Relaxed structures: SrNiGeN

In SrNiGeN, every Ge atom was replaced by Si or Sn. Each began in the structure of SrNiGeN, and the atoms and the lattice relaxed within its symmetry.

SrNiGeN (P4/nmm), relaxed in r2SCAN:
{"group": "P4/nmm", "origin": 2, "cell": {"a": 3.787, "c": 9.079}, "sites": [["Ge", "2c", 0.25, 0.25, 0.1568], ["N", "2c", 0.25, 0.25, 0.3563], ["Ni", "2a", 0.25, 0.75, 0], ["Sr", "2c", 0.25, 0.25, 0.6407]]}

SrNiGeN (P4/nmm), relaxed in PBEsol:
{"group": "P4/nmm", "origin": 2, "cell": {"a": 3.756, "c": 9.042}, "sites": [["Ge", "2c", 0.25, 0.25, 0.1578], ["N", "2c", 0.25, 0.25, 0.3585], ["Ni", "2a", 0.25, 0.75, 0], ["Sr", "2c", 0.25, 0.25, 0.6403]]}

SrNiGeN (P4/nmm), relaxed in r2SCAN+rVV10:
{"group": "P4/nmm", "origin": 2, "cell": {"a": 3.77, "c": 9.055}, "sites": [["Ge", "2c", 0.25, 0.25, 0.1571], ["N", "2c", 0.25, 0.25, 0.3569], ["Ni", "2a", 0.25, 0.75, 0], ["Sr", "2c", 0.25, 0.25, 0.6408]]}

SrNiSiN (P4/nmm), relaxed in r2SCAN:
{"group": "P4/nmm", "origin": 2, "cell": {"a": 3.768, "c": 8.723}, "sites": [["N", "2c", 0.25, 0.25, 0.3467], ["Ni", "2a", 0.25, 0.75, 0], ["Si", "2c", 0.25, 0.25, 0.1532], ["Sr", "2c", 0.25, 0.25, 0.6469]]}

SrNiSiN (P4/nmm), relaxed in r2SCAN+rVV10:
{"group": "P4/nmm", "origin": 2, "cell": {"a": 3.753, "c": 8.706}, "sites": [["N", "2c", 0.25, 0.25, 0.3475], ["Ni", "2a", 0.25, 0.75, 0], ["Si", "2c", 0.25, 0.25, 0.1536], ["Sr", "2c", 0.25, 0.25, 0.6466]]}

SrNiSnN (P4/nmm), relaxed in PBEsol:
{"group": "P4/nmm", "origin": 2, "cell": {"a": 3.799, "c": 9.974}, "sites": [["N", "2c", 0.25, 0.25, 0.3696], ["Ni", "2a", 0.25, 0.75, 0], ["Sn", "2c", 0.25, 0.25, 0.1648], ["Sr", "2c", 0.25, 0.25, 0.6222]]}

SrNiSnN (P4/nmm), relaxed in r2SCAN+rVV10:
{"group": "P4/nmm", "origin": 2, "cell": {"a": 3.819, "c": 9.973}, "sites": [["N", "2c", 0.25, 0.25, 0.3682], ["Ni", "2a", 0.25, 0.75, 0], ["Sn", "2c", 0.25, 0.25, 0.1637], ["Sr", "2c", 0.25, 0.25, 0.623]]}

SrNiSiN (P4/nmm), held on the lattice of SrNiGeN, relaxed in r2SCAN:
{"group": "P4/nmm", "origin": 2, "cell": {"a": 3.787, "c": 9.079}, "sites": [["N", "2c", 0.25, 0.25, 0.34], ["Ni", "2a", 0.25, 0.75, 0], ["Si", "2c", 0.25, 0.25, 0.1522], ["Sr", "2c", 0.25, 0.25, 0.6478]]}

SrNiSiN (P4/nmm), held on the lattice of SrNiGeN, relaxed in PBEsol:
{"group": "P4/nmm", "origin": 2, "cell": {"a": 3.756, "c": 9.042}, "sites": [["N", "2c", 0.25, 0.25, 0.3426], ["Ni", "2a", 0.25, 0.75, 0], ["Si", "2c", 0.25, 0.25, 0.1533], ["Sr", "2c", 0.25, 0.25, 0.6469]]}

SrNiSiN (P4/nmm), held on the lattice of SrNiGeN, relaxed in r2SCAN+rVV10:
{"group": "P4/nmm", "origin": 2, "cell": {"a": 3.77, "c": 9.055}, "sites": [["N", "2c", 0.25, 0.25, 0.3411], ["Ni", "2a", 0.25, 0.75, 0], ["Si", "2c", 0.25, 0.25, 0.1528], ["Sr", "2c", 0.25, 0.25, 0.6469]]}
